Relaxed structures: In3AlAs2Sb2

The amount of Mg in In3AlAs2Sb2 was varied, by putting it in place of one In atom (next to 4 Sb) in cells of 32 and 16 atoms. In each cell the atoms and the lattice relaxed.

In3AlAs2Sb2 (R3m), relaxed in SOGGA (VASP):
{"group": "R3m", "cell": {"a": 4.373, "c": 42.986}, "sites": [["Al", "3a", 0, 0, 0.9321], ["As", "3a", 0, 0, 0.2512], ["As", "3a", 0, 0, 0.5036], ["In", "3a", 0, 0, 0.1896], ["In", "3a", 0, 0, 0.4428], ["In", "3a", 0, 0, 0.6859], ["Sb", "3a", 0, 0, 0.7507], ["Sb", "3a", 0, 0, 0.994]]}

In3AlAs2Sb2 (R3m), relaxed in r2SCAN+SOC (our DFT code):
{"group": "R3m", "cell": {"a": 4.402, "c": 43.35}, "sites": [["Al", "3a", 0, 0, 0.9325], ["As", "3a", 0, 0, 0.2511], ["As", "3a", 0, 0, 0.5034], ["In", "3a", 0, 0, 0.1896], ["In", "3a", 0, 0, 0.4427], ["In", "3a", 0, 0, 0.6859], ["Sb", "3a", 0, 0, 0.7507], ["Sb", "3a", 0, 0, 0.9941]]}

In3AlAs2Sb2 (R3m), relaxed in HSE06 (our DFT code):
{"group": "R3m", "cell": {"a": 4.403, "c": 43.15}, "sites": [["Al", "3a", 0, 0, 0.9332], ["As", "3a", 0, 0, 0.2511], ["As", "3a", 0, 0, 0.5032], ["In", "3a", 0, 0, 0.1893], ["In", "3a", 0, 0, 0.4419], ["In", "3a", 0, 0, 0.6859], ["Sb", "3a", 0, 0, 0.7508], ["Sb", "3a", 0, 0, 0.9946]]}

In3AlAs2Sb2 (R3m), relaxed in LDA (CP2K):
{"group": "R3m", "cell": {"a": 4.356, "c": 42.758}, "sites": [["Al", "3a", 0, 0, 0.0676], ["As", "3a", 0, 0, 0.4966], ["As", "3a", 0, 0, 0.7487], ["In", "3a", 0, 0, 0.3141], ["In", "3a", 0, 0, 0.5575], ["In", "3a", 0, 0, 0.8105], ["Sb", "3a", 0, 0, 0.0058], ["Sb", "3a", 0, 0, 0.2493]]}

Mg substituting for In (next to 4 Sb) in In3AlAs2Sb2 (R3m), 8.33% Mg, relaxed in r2SCAN (our DFT code):
{"group": "R3m", "cell": {"a": 8.738, "c": 43.676}, "sites": [["Al", "3a", 0, 0, 0.4328], ["Al", "9b", 0.0012, 0.5006, 0.4331], ["As", "3a", 0, 0, 0.0027], ["As", "3a", 0, 0, 0.751], ["As", "9b", 0.0001, 0.5, 0.7507], ["As", "9b", 0.1676, 0.3352, 0.3369], ["In", "3a", 0, 0, 0.6904], ["In", "3a", 0, 0, 0.9423], ["In", "9b", 0.0003, 0.5001, 0.6897], ["In", "9b", 0.1667, 0.3334, 0.2768], ["In", "9b", 0.1702, 0.3405, 0.5181], ["Mg", "3a", 0, 0, 0.1892], ["Sb", "3a", 0, 0, 0.2518], ["Sb", "3a", 0, 0, 0.4941], ["Sb", "9b", 0.0014, 0.5007, 0.2496], ["Sb", "9b", 0.1734, 0.3469, 0.8271]]}

Mg substituting for In (next to 4 Sb) in In3AlAs2Sb2 (R3m), 8.33% Mg, relaxed in PBEsol (our DFT code):
{"group": "R3m", "cell": {"a": 8.696, "c": 43.556}, "sites": [["Al", "3a", 0, 0, 0.5673], ["Al", "9b", 0.167, 0.3339, 0.9004], ["As", "3a", 0, 0, 0.2487], ["As", "3a", 0, 0, 0.9974], ["As", "9b", 0.0026, 0.5013, 0.9964], ["As", "9b", 0.1667, 0.3334, 0.5828], ["In", "3a", 0, 0, 0.0577], ["In", "3a", 0, 0, 0.3092], ["In", "9b", 0.0024, 0.5012, 0.0564], ["In", "9b", 0.0081, 0.5041, 0.8155], ["In", "9b", 0.1668, 0.3337, 0.6437], ["Mg", "3a", 0, 0, 0.8095], ["Sb", "3a", 0, 0, 0.506], ["Sb", "3a", 0, 0, 0.7472], ["Sb", "9b", 0.0164, 0.5082, 0.5063], ["Sb", "9b", 0.1672, 0.3345, 0.0841]]}

Mg substituting for In (next to 4 Sb) in In3AlAs2Sb2 (R3m), 8.33% Mg, relaxed in SOGGA (VASP):
{"group": "R3m", "cell": {"a": 8.663, "c": 43.469}, "sites": [["Al", "3a", 0, 0, 0.4325], ["Al", "9b", 0, 0.5, 0.4327], ["As", "3a", 0, 0, 0.0025], ["As", "3a", 0, 0, 0.7516], ["As", "9b", 0, 0.5, 0.7504], ["As", "9b", 0.1683, 0.3366, 0.337], ["In", "3a", 0, 0, 0.6912], ["In", "3a", 0, 0, 0.9423], ["In", "9b", 0.0003, 0.5001, 0.6895], ["In", "9b", 0.1688, 0.3376, 0.2771], ["In", "9b", 0.171, 0.342, 0.5177], ["Mg", "3a", 0, 0, 0.1914], ["Sb", "3a", 0, 0, 0.2536], ["Sb", "3a", 0, 0, 0.4939], ["Sb", "9b", 0.0009, 0.5005, 0.249], ["Sb", "9b", 0.1759, 0.3517, 0.8269]]}

Mg substituting for In (next to 4 Sb) in In3AlAs2Sb2 (R3m), 8.33% Mg, relaxed in r2SCAN+SOC (our DFT code):
{"group": "R3m", "cell": {"a": 8.734, "c": 43.689}, "sites": [["Al", "3a", 0, 0, 0.4328], ["Al", "9b", 0.0012, 0.5006, 0.4331], ["As", "3a", 0, 0, 0.0028], ["As", "3a", 0, 0, 0.751], ["As", "9b", 0, 0.5, 0.7506], ["As", "9b", 0.1675, 0.3351, 0.3369], ["In", "3a", 0, 0, 0.6904], ["In", "3a", 0, 0, 0.9424], ["In", "9b", 0.0002, 0.5001, 0.6897], ["In", "9b", 0.1667, 0.3335, 0.2768], ["In", "9b", 0.1703, 0.3406, 0.518], ["Mg", "3a", 0, 0, 0.1892], ["Sb", "3a", 0, 0, 0.2518], ["Sb", "3a", 0, 0, 0.4941], ["Sb", "9b", 0.0013, 0.5006, 0.2497], ["Sb", "9b", 0.1734, 0.3468, 0.827]]}

Mg substituting for In (next to 4 Sb) in In3AlAs2Sb2 (R3m), 8.33% Mg, relaxed in HSE06 (our DFT code):
{"group": "R3m", "cell": {"a": 8.726, "c": 43.707}, "sites": [["Al", "3a", 0, 0, 0.5671], ["Al", "9b", 0.1672, 0.3344, 0.9002], ["As", "3a", 0, 0, 0.249], ["As", "3a", 0, 0, 0.9974], ["As", "9b", 0.0019, 0.5009, 0.9966], ["As", "9b", 0.1667, 0.3334, 0.5828], ["In", "3a", 0, 0, 0.0577], ["In", "3a", 0, 0, 0.3096], ["In", "9b", 0.0003, 0.5002, 0.0566], ["In", "9b", 0.0072, 0.5036, 0.8151], ["In", "9b", 0.1668, 0.3336, 0.6437], ["Mg", "3a", 0, 0, 0.8105], ["Sb", "3a", 0, 0, 0.5059], ["Sb", "3a", 0, 0, 0.7481], ["Sb", "9b", 0.0137, 0.5069, 0.5062], ["Sb", "9b", 0.1673, 0.3347, 0.0838]]}

Mg substituting for In (next to 4 Sb) in In3AlAs2Sb2 (R3m), 8.33% Mg, relaxed in LDA (CP2K):
{"group": "R3m", "cell": {"a": 8.641, "c": 43.175}, "sites": [["Al", "3a", 0, 0, 0.5672], ["Al", "9b", 0.167, 0.3341, 0.9003], ["As", "3a", 0, 0, 0.2487], ["As", "3a", 0, 0, 0.9974], ["As", "9b", 0.0023, 0.5011, 0.9965], ["As", "9b", 0.1667, 0.3334, 0.5826], ["In", "3a", 0, 0, 0.0578], ["In", "3a", 0, 0, 0.3094], ["In", "9b", 0.0017, 0.5008, 0.0567], ["In", "9b", 0.0071, 0.5035, 0.8153], ["In", "9b", 0.1668, 0.3336, 0.6437], ["Mg", "3a", 0, 0, 0.8101], ["Sb", "3a", 0, 0, 0.5059], ["Sb", "3a", 0, 0, 0.7477], ["Sb", "9b", 0.014, 0.507, 0.5062], ["Sb", "9b", 0.1672, 0.3344, 0.0839]]}

Mg substituting for In (next to 4 Sb) in In3AlAs2Sb2 (R3m), 16.7% Mg, relaxed in r2SCAN (our DFT code):
16
Lattice="-2.1703 -3.7591 0 2.1703 -3.7591 0 0 2.5061 29.4059" pbc="T T T"
Sb 0 0 0.266
Al 0 0 2.936
As 0 -2.506 3.61
In 0 -2.506 6.284
As 0 -5.012 7.153
In 0 -5.012 9.79
Sb 0 0 10.99
Mg 0 0 13.806
Sb 0 -2.506 15.069
Al 0 -2.506 17.707
As 0 -5.012 18.418
In 0 -5.012 21.063
As 0 0 21.961
In 0 0 24.576
Sb 0 -2.506 25.734
In 0 -2.506 28.532

Mg substituting for In (next to 4 Sb) in In3AlAs2Sb2 (R3m), 16.7% Mg, relaxed in PBEsol (our DFT code):
16
Lattice="-2.1602 -3.7416 0 2.1602 -3.7416 0 0 2.4944 29.3167" pbc="T T T"
Sb 0 0 0.266
Al 0 0 2.93
As 0 -2.494 3.594
In 0 -2.494 6.256
As 0 -4.989 7.125
In 0 -4.989 9.749
Sb 0 0 10.951
Mg 0 0 13.757
Sb 0 -2.494 15.032
Al 0 -2.494 17.666
As 0 -4.989 18.367
In 0 -4.989 21.005
As 0 0 21.898
In 0 0 24.504
Sb 0 -2.494 25.66
In 0 -2.494 28.444

Mg substituting for In (next to 4 Sb) in In3AlAs2Sb2 (R3m), 16.7% Mg, relaxed in SOGGA (VASP):
16
Lattice="-2.1521 -3.7275 0 2.1521 -3.7275 0 0 2.485 29.277" pbc="T T T"
Sb 0 0 0.268
Al 0 0 2.929
As 0 -2.485 3.588
In 0 -2.485 6.242
As 0 -4.97 7.108
In 0 -4.97 9.725
Sb 0 0 10.927
Mg 0 0 13.724
Sb 0 -2.485 15.022
Al 0 -2.485 17.656
As 0 -4.97 18.351
In 0 -4.97 20.982
As 0 0 21.873
In 0 0 24.471
Sb 0 -2.485 25.629
In 0 -2.485 28.403

Mg substituting for In (next to 4 Sb) in In3AlAs2Sb2 (R3m), 16.7% Mg, relaxed in r2SCAN+SOC (our DFT code):
16
Lattice="-2.1702 -3.7589 0 2.1702 -3.7589 0 0 2.506 29.3918" pbc="T T T"
Sb 0 0 0.266
Al 0 0 2.936
As 0 -2.506 3.609
In 0 -2.506 6.282
As 0 -5.012 7.15
In 0 -5.012 9.787
Sb 0 0 10.987
Mg 0 0 13.804
Sb 0 -2.506 15.06
Al 0 -2.506 17.697
As 0 -5.012 18.409
In 0 -5.012 21.053
As 0 0 21.949
In 0 0 24.563
Sb 0 -2.506 25.718
In 0 -2.506 28.517

Mg substituting for In (next to 4 Sb) in In3AlAs2Sb2 (R3m), 16.7% Mg, relaxed in HSE06 (our DFT code):
16
Lattice="-2.1692 -3.7571 0 2.1692 -3.7571 0 0 2.5048 29.4028" pbc="T T T"
Sb 0 0 0.256
Al 0 0 2.923
As 0 -2.505 3.603
In 0 -2.505 6.275
As 0 -5.01 7.144
In 0 -5.01 9.78
Sb 0 0 10.978
Mg 0 0 13.795
Sb 0 -2.505 15.077
Al 0 -2.505 17.716
As 0 -5.01 18.429
In 0 -5.01 21.075
As 0 0 21.97
In 0 0 24.587
Sb 0 -2.505 25.734
In 0 -2.505 28.53

Mg substituting for In (next to 4 Sb) in In3AlAs2Sb2 (R3m), 16.7% Mg, relaxed in LDA (CP2K):
16
Lattice="-2.1474 -3.7194 0 2.1474 -3.7194 0 0 2.4796 29.053" pbc="T T T"
Sb 0 0 0.261
Al 0 0 2.9
As 0 -2.48 3.558
In 0 -2.48 6.203
As 0 -4.959 7.063
In 0 -4.959 9.671
Sb 0 0 10.843
Mg 0 0 13.62
Sb 0 -2.48 14.889
Al 0 -2.48 17.503
As 0 -4.959 18.197
In 0 -4.959 20.82
As 0 0 21.706
In 0 0 24.297
Sb 0 -2.48 25.432
In 0 -2.48 28.195
